Relaxed structures: ZrMoN2

In ZrMoN2, every Zr atom was replaced by Ti or Hf. Each began in the structure of ZrMoN2, and the atoms and the lattice relaxed within its symmetry.

ZrMoN2 (P-6), relaxed in r2SCAN+SOC (our DFT code):
{"group": "P-6", "cell": {"a": 5.27, "c": 5.849}, "sites": [["Mo", "1b", 0, 0, 0.5], ["Mo", "2i", "2/3", "1/3", 0.2516], ["N", "3j", 0.4091, 0.014, 0], ["N", "3k", 0.3851, 0.013, 0.5], ["Zr", "1a", 0, 0, 0], ["Zr", "2h", "1/3", "2/3", 0.2507]]}

ZrMoN2 (P-6), relaxed in r2SCAN-L (VASP):
{"group": "P-6", "cell": {"a": 5.284, "c": 5.87}, "sites": [["Mo", "1b", 0, 0, 0.5], ["Mo", "2i", "2/3", "1/3", 0.2516], ["N", "3j", 0.4084, 0.0135, 0], ["N", "3k", 0.3853, 0.0125, 0.5], ["Zr", "1a", 0, 0, 0], ["Zr", "2h", "1/3", "2/3", 0.2507]]}

TiMoN2 (P-6), relaxed in r2SCAN (our DFT code):
{"group": "P-6", "cell": {"a": 5.085, "c": 5.594}, "sites": [["Mo", "1b", 0, 0, 0.5], ["Mo", "2i", "2/3", "1/3", 0.2503], ["N", "3j", 0.388, 0.0006, 0], ["N", "3k", 0.0014, 0.3871, 0.5], ["Ti", "1a", 0, 0, 0], ["Ti", "2h", "1/3", "2/3", 0.249]]}

TiMoN2 (P-6), relaxed in r2SCAN+SOC (our DFT code):
{"group": "P-6", "cell": {"a": 5.085, "c": 5.594}, "sites": [["Mo", "1b", 0, 0, 0.5], ["Mo", "2i", "2/3", "1/3", 0.2503], ["N", "3j", 0.388, 0.0006, 0], ["N", "3k", 0.0014, 0.387, 0.5], ["Ti", "1a", 0, 0, 0], ["Ti", "2h", "1/3", "2/3", 0.249]]}

TiMoN2 (P-6), relaxed in r2SCAN-L (VASP):
{"group": "P-6", "cell": {"a": 5.101, "c": 5.613}, "sites": [["Mo", "1b", 0, 0, 0.5], ["Mo", "2i", "2/3", "1/3", 0.2502], ["N", "3j", 0, 0.3874, 0], ["N", "3k", 0.0019, 0.3876, 0.5], ["Ti", "1a", 0, 0, 0], ["Ti", "2h", "1/3", "2/3", 0.249]]}

HfMoN2 (P-6), relaxed in r2SCAN+SOC (our DFT code):
{"group": "P-6", "cell": {"a": 5.237, "c": 5.819}, "sites": [["Hf", "1a", 0, 0, 0], ["Hf", "2h", "1/3", "2/3", 0.2505], ["Mo", "1b", 0, 0, 0.5], ["Mo", "2i", "2/3", "1/3", 0.2538], ["N", "3j", 0.4047, 0.0106, 0], ["N", "3k", 0.3852, 0.0072, 0.5]]}

HfMoN2 (P-6), relaxed in r2SCAN-L (VASP):
{"group": "P-6", "cell": {"a": 5.247, "c": 5.836}, "sites": [["Hf", "1a", 0, 0, 0], ["Hf", "2h", "1/3", "2/3", 0.2504], ["Mo", "1b", 0, 0, 0.5], ["Mo", "2i", "2/3", "1/3", 0.2538], ["N", "3j", 0.404, 0.0093, 0], ["N", "3k", 0.3855, 0.006, 0.5]]}

TiMoN2 (P-6), held on the lattice of ZrMoN2, relaxed in r2SCAN (our DFT code):
{"group": "P-6", "cell": {"a": 5.27, "c": 5.849}, "sites": [["Mo", "1b", 0, 0, 0.5], ["Mo", "2i", "2/3", "1/3", 0.2497], ["N", "3j", 0.3853, 0.0034, 0], ["N", "3k", 0.3803, 0.0021, 0.5], ["Ti", "1a", 0, 0, 0], ["Ti", "2h", "1/3", "2/3", 0.2484]]}

TiMoN2 (P-6), held on the lattice of ZrMoN2, relaxed in PBEsol (our DFT code):
{"group": "P-6", "cell": {"a": 5.236, "c": 5.805}, "sites": [["Mo", "1b", 0, 0, 0.5], ["Mo", "2i", "2/3", "1/3", 0.2494], ["N", "3j", 0.3873, 0.0039, 0], ["N", "3k", 0.3822, 0.0027, 0.5], ["Ti", "1a", 0, 0, 0], ["Ti", "2h", "1/3", "2/3", 0.2487]]}

TiMoN2 (P-6), held on the lattice of ZrMoN2, relaxed in r2SCAN+SOC (our DFT code):
{"group": "P-6", "cell": {"a": 5.27, "c": 5.85}, "sites": [["Mo", "1b", 0, 0, 0.5], ["Mo", "2i", "2/3", "1/3", 0.2497], ["N", "3j", 0.3853, 0.0033, 0], ["N", "3k", 0.3803, 0.0021, 0.5], ["Ti", "1a", 0, 0, 0], ["Ti", "2h", "1/3", "2/3", 0.2484]]}

TiMoN2 (P-6), held on the lattice of ZrMoN2, relaxed in r2SCAN-L (VASP):
{"group": "P-6", "cell": {"a": 5.284, "c": 5.87}, "sites": [["Mo", "1b", 0, 0, 0.5], ["Mo", "2i", "2/3", "1/3", 0.2496], ["N", "3j", 0.3846, 0.0025, 0], ["N", "3k", 0.3804, 0.0013, 0.5], ["Ti", "1a", 0, 0, 0], ["Ti", "2h", "1/3", "2/3", 0.2484]]}
